Relaxed structures: SnGe2N4

In SnGe2N4, every Sn atom was replaced by Si or Hf. Each began in the structure of SnGe2N4, and the atoms and the lattice relaxed within its symmetry.

HfGe2N4 (Pm), relaxed in PBE (VASP) (doubtful):
{"group": "Pm", "cell": {"a": 8.201, "b": 3.227, "c": 8.269, "beta": 115.92}, "sites": [["Ge", "1a", 0.2275, 0, 0.8302], ["Ge", "1a", 0.6016, 0, 0.772], ["Ge", "1b", 0.7666, 0.5, 0.1606], ["Ge", "1b", 0.8333, 0.5, 0.5799], ["Hf", "1a", 0.1532, 0, 0.4276], ["Hf", "1b", 0.4055, 0.5, 0.2382], ["N", "1a", 0.3456, 0, 0.3386], ["N", "1a", 0.3524, 0, 0.6919], ["N", "1a", 0.6937, 0, 0.0252], ["N", "1a", 0.9816, 0, 0.6348], ["N", "1b", 0.0105, 0.5, 0.3024], ["N", "1b", 0.2629, 0.5, 0.9596], ["N", "1b", 0.6811, 0.5, 0.3353], ["N", "1b", 0.6843, 0.5, 0.7038]]}
